Relaxed structures: HgSiSe

Hydrostatic pressure was applied to HgSiSe. The atoms and the lattice relaxed at each pressure.

HgSiSe (P3m1), unstable to distortion according to a learned potential, relaxed in PBEsol (GPAW):
{"group": "P3m1", "cell": {"a": 3.681, "c": 5.507}, "sites": [["Hg", "1b", "1/3", "2/3", 0.0155], ["Se", "1a", 0, 0, 0.6029], ["Si", "1c", "2/3", "1/3", 0.3486]]}

HgSiSe (P3m1), unstable to distortion according to a learned potential, relaxed in WC (SIESTA):
{"group": "P3m1", "cell": {"a": 3.736, "c": 5.283}, "sites": [["Hg", "1b", "1/3", "2/3", 0.0155], ["Se", "1a", 0, 0, 0.6139], ["Si", "1c", "2/3", "1/3", 0.3376]]}

HgSiSe (P3m1), at 1 GPa, relaxed in PBEsol (GPAW):
{"group": "P3m1", "cell": {"a": 3.665, "c": 5.439}, "sites": [["Hg", "1b", "1/3", "2/3", 0.0144], ["Se", "1a", 0, 0, 0.6056], ["Si", "1c", "2/3", "1/3", 0.347]]}

HgSiSe (P3m1), at 1 GPa, relaxed in r2SCAN (VASP):
{"group": "P3m1", "cell": {"a": 3.688, "c": 5.775}, "sites": [["Hg", "1b", "1/3", "2/3", 0.0206], ["Se", "1a", 0, 0, 0.5913], ["Si", "1c", "2/3", "1/3", 0.355]]}

HgSiSe (P3m1), at 1 GPa, relaxed in MS-PBEl (VASP):
{"group": "P3m1", "cell": {"a": 3.668, "c": 5.694}, "sites": [["Hg", "1b", "1/3", "2/3", 0.0232], ["Se", "1a", 0, 0, 0.5927], ["Si", "1c", "2/3", "1/3", 0.3511]]}

HgSiSe (P3m1), at 1 GPa, relaxed in WC (SIESTA):
{"group": "P3m1", "cell": {"a": 3.712, "c": 5.261}, "sites": [["Hg", "1b", "1/3", "2/3", 0.015], ["Se", "1a", 0, 0, 0.6152], ["Si", "1c", "2/3", "1/3", 0.3369]]}

HgSiSe (P3m1), at 2 GPa, relaxed in PBEsol (GPAW):
{"group": "P3m1", "cell": {"a": 3.646, "c": 5.393}, "sites": [["Hg", "1b", "1/3", "2/3", 0.0141], ["Se", "1a", 0, 0, 0.6074], ["Si", "1c", "2/3", "1/3", 0.3455]]}

HgSiSe (P3m1), at 2 GPa, relaxed in r2SCAN (VASP):
{"group": "P3m1", "cell": {"a": 3.677, "c": 5.622}, "sites": [["Hg", "1b", "1/3", "2/3", 0.0188], ["Se", "1a", 0, 0, 0.5964], ["Si", "1c", "2/3", "1/3", 0.3518]]}

HgSiSe (P3m1), at 2 GPa, relaxed in MS-PBEl (VASP):
{"group": "P3m1", "cell": {"a": 3.651, "c": 5.591}, "sites": [["Hg", "1b", "1/3", "2/3", 0.0212], ["Se", "1a", 0, 0, 0.5965], ["Si", "1c", "2/3", "1/3", 0.3493]]}

HgSiSe (P3m1), at 2 GPa, relaxed in WC (SIESTA):
{"group": "P3m1", "cell": {"a": 3.69, "c": 5.243}, "sites": [["Hg", "1b", "1/3", "2/3", 0.0145], ["Se", "1a", 0, 0, 0.6162], ["Si", "1c", "2/3", "1/3", 0.3363]]}

HgSiSe (P3m1), at 3 GPa, relaxed in PBEsol (GPAW):
{"group": "P3m1", "cell": {"a": 3.626, "c": 5.365}, "sites": [["Hg", "1b", "1/3", "2/3", 0.0133], ["Se", "1a", 0, 0, 0.609], ["Si", "1c", "2/3", "1/3", 0.3447]]}

HgSiSe (P3m1), at 3 GPa, relaxed in r2SCAN (VASP):
{"group": "P3m1", "cell": {"a": 3.661, "c": 5.55}, "sites": [["Hg", "1b", "1/3", "2/3", 0.0177], ["Se", "1a", 0, 0, 0.599], ["Si", "1c", "2/3", "1/3", 0.3503]]}

HgSiSe (P3m1), at 3 GPa, relaxed in MS-PBEl (VASP):
{"group": "P3m1", "cell": {"a": 3.631, "c": 5.531}, "sites": [["Hg", "1b", "1/3", "2/3", 0.0198], ["Se", "1a", 0, 0, 0.5991], ["Si", "1c", "2/3", "1/3", 0.3481]]}

HgSiSe (P3m1), at 3 GPa, relaxed in WC (SIESTA):
{"group": "P3m1", "cell": {"a": 3.673, "c": 5.223}, "sites": [["Hg", "1b", "1/3", "2/3", 0.0139], ["Se", "1a", 0, 0, 0.6173], ["Si", "1c", "2/3", "1/3", 0.3358]]}
